Computed properties of AlZr4In5 (P4/mmm)

AlZr4In5 was modelled from MgZr4In5 (P4/mmm) by replacing Mg by Al.

Our DFT code relaxed the cell in r2SCAN, with our DFT code's soft PAW datasets, plane waves to 500 eV, Gaussian smearing of 0.1 eV. That geometry also served for the hybrid HSE06 (our DFT code). A copy was also relaxed with PBEsol (our DFT code) and the machine-learned potential PET-OMAD-S.

Computing times, on virtual CPUs of a shared AMD EPYC server
Method | k-points | One run
r2SCAN (our DFT code) | 11×11×2 | 54 s on 1 CPU
r2SCAN (VASP) | 11×11×2 | not given
PBEsol (our DFT code) | 11×11×2 | 34 s on 1 CPU
OFR2 (VASP) | 11×11×2 | not given
HSE06 (our DFT code) | 10×10×2 | 43 s on 8 CPUs
HSEsol (our DFT code) | 10×10×2 | 36 s on 8 CPUs
PET-OMAD-S | n/a | under 1 s on 1 CPU
One run is the wall time to compute the 10-atom cell from scratch, at fixed geometry with those k-points, plus any analysis of its bands, orbitals and charges, which differs between methods.

A machine-learned potential finds that this structure, once disturbed, distorts and gains at least 36 meV per atom. HSE06 tends to make a metal's bands too wide and its moments too large, so a GGA is often nearer to measurement. The density of states is a broadened average over interpolated bands, and can be 20% or more from the value at the Fermi level itself. The k-mesh alone can make changes of about 3% in the density of states, so its trend here is hardly resolved.

data_AlZr4In5
_symmetry_space_group_name_H-M 'P4/mmm'
_symmetry_Int_Tables_number 123
_cell_length_a 3.125
_cell_length_b 3.125
_cell_length_c 22.422
_cell_angle_alpha 90
_cell_angle_beta 90
_cell_angle_gamma 90
loop_
_atom_site_label
_atom_site_fract_x
_atom_site_fract_y
_atom_site_fract_z
Al1 0 0 0
Zr1 0 0 0.2026
Zr2 0 0 0.3989
In1 0.5 0.5 0.5
In2 0.5 0.5 0.1013
In3 0.5 0.5 0.3009

Method | Formation energy (eV/atom) | Volume per atom (Å³) | Density of states at E_F (states/eV per atom) | Highest phonon at Γ (cm⁻¹)
r2SCAN | −0.280 | 21.90 | 0.54 | n/a
HSE06 | n/a | n/a | 0.42 | n/a
PBEsol | −0.258 | 21.27 | 0.59 | 194
PET-OMAD-S | −0.260 | 21.16 | n/a | 314

It has no band gap in r2SCAN, and the states at the Fermi level are mainly Zr d. It has none in HSE06 or HSEsol either.

At 0 K, PBEsol finds it unstable against strain.